Relaxed structures: Ru3Co

In Ru3Co, every Ru atom was replaced by Al, Fe, Cu or Ag. Each began in the structure of Ru3Co, and the atoms and the lattice relaxed within its symmetry.

Ru3Co (Imm2), spin-polarized, relaxed in WC (SIESTA):
{"group": "Imm2", "cell": {"a": 2.67, "b": 8.351, "c": 4.565}, "sites": [["Co", "2b", 0, 0.5, 0.6644], ["Ru", "2a", 0, 0, 0.6731], ["Ru", "4d", 0, 0.2461, 0.3313]]}

Al3Co (Imm2), unstable to distortion according to a learned potential, relaxed in WC (SIESTA):
{"group": "Imm2", "cell": {"a": 2.853, "b": 8.294, "c": 4.617}, "sites": [["Al", "2a", 0, 0, 0.7169], ["Al", "4d", 0, 0.2265, 0.3164], ["Co", "2b", 0, 0.5, 0.6504]]}

Fe3Co (Imm2), relaxed in WC (SIESTA) (doubtful):
{"group": "Imm2", "cell": {"a": 2.432, "b": 7.73, "c": 4.214}, "sites": [["Co", "2b", 0, 0.5, 0.6674], ["Fe", "2a", 0, 0, 0.6664], ["Fe", "4d", 0, 0.2513, 0.3331]]}

Cu3Co (Imm2), spin-polarized, relaxed in WC (SIESTA):
{"group": "Imm2", "cell": {"a": 2.437, "b": 8.274, "c": 4.41}, "sites": [["Co", "2b", 0, 0.5, 0.6591], ["Cu", "2a", 0, 0, 0.6599], ["Cu", "4d", 0, 0.249, 0.3405]]}

Ag3Co (Imm2), spin-polarized, unstable to distortion according to a learned potential, relaxed in WC (SIESTA):
{"group": "Imm2", "cell": {"a": 2.756, "b": 9.225, "c": 4.876}, "sites": [["Ag", "2a", 0, 0, 0.6787], ["Ag", "4d", 0, 0.2401, 0.328], ["Co", "2b", 0, 0.5, 0.6652]]}

Ag3Co (Imm2), held on the lattice of Ru3Co, spin-polarized, relaxed in PBEsol (VASP):
{"group": "Imm2", "cell": {"a": 2.662, "b": 8.318, "c": 4.545}, "sites": [["Ag", "2a", 0, 0, 0.6822], ["Ag", "4d", 0, 0.2411, 0.3254], ["Co", "2b", 0, 0.5, 0.667]]}

Ag3Co (Imm2), held on the lattice of Ru3Co, spin-polarized, relaxed in WC (SIESTA):
{"group": "Imm2", "cell": {"a": 2.67, "b": 8.351, "c": 4.565}, "sites": [["Ag", "2a", 0, 0, 0.3169], ["Ag", "4d", 0, 0.2406, 0.6752], ["Co", "2b", 0, 0.5, 0.3328]]}
